Relaxed structures: SrY2CoO5

Biaxial strain was applied to SrY2CoO5 in the (001) plane. Positive strain is tensile. Indices refer to the conventional cell of the ordered crystal (Immm). The atoms and the rest of the lattice relaxed, so that the only stress is the imposed one.

SrY2CoO5 (Immm), -2.4% biaxial strain in the (001) plane, spin-polarized, relaxed in PBEsol:
{"group": "Immm", "cell": {"a": 3.537, "b": 5.492, "c": 11.471}, "sites": [["Co", "2d", 0, 0.5, 0], ["O", "2c", 0, 0, 0.5], ["O", "8l", 0, 0.2502, 0.1453], ["Sr", "2b", 0, 0.5, 0.5], ["Y", "4i", 0, 0, 0.2988]]}

SrY2CoO5 (Immm), -1.2% biaxial strain in the (001) plane, spin-polarized, relaxed in PBEsol:
{"group": "Immm", "cell": {"a": 3.58, "b": 5.56, "c": 11.381}, "sites": [["Co", "2d", 0, 0.5, 0], ["O", "2c", 0, 0, 0.5], ["O", "8l", 0, 0.2518, 0.1454], ["Sr", "2b", 0, 0.5, 0.5], ["Y", "4i", 0, 0, 0.2983]]}

SrY2CoO5 (Immm), +1.2% biaxial strain in the (001) plane, spin-polarized, relaxed in PBEsol:
{"group": "Immm", "cell": {"a": 3.667, "b": 5.695, "c": 11.21}, "sites": [["Co", "2d", 0, 0.5, 0], ["O", "2c", 0, 0, 0.5], ["O", "8l", 0, 0.2546, 0.1458], ["Sr", "2b", 0, 0.5, 0.5], ["Y", "4i", 0, 0, 0.2973]]}

SrY2CoO5 (Immm), +2.4% biaxial strain in the (001) plane, spin-polarized, relaxed in PBEsol:
{"group": "Immm", "cell": {"a": 3.711, "b": 5.762, "c": 11.127}, "sites": [["Co", "2d", 0, 0.5, 0], ["O", "2c", 0, 0, 0.5], ["O", "8l", 0, 0.256, 0.1459], ["Sr", "2b", 0, 0.5, 0.5], ["Y", "4i", 0, 0, 0.2967]]}

SrY2CoO5 (Immm), +2.4% biaxial strain in the (001) plane, other dimensions held, spin-polarized, relaxed in PBEsol:
{"group": "Immm", "cell": {"a": 3.711, "b": 5.762, "c": 11.295}, "sites": [["Co", "2d", 0, 0.5, 0], ["O", "2c", 0, 0, 0.5], ["O", "8l", 0, 0.2559, 0.1468], ["Sr", "2b", 0, 0.5, 0.5], ["Y", "4i", 0, 0, 0.2971]]}
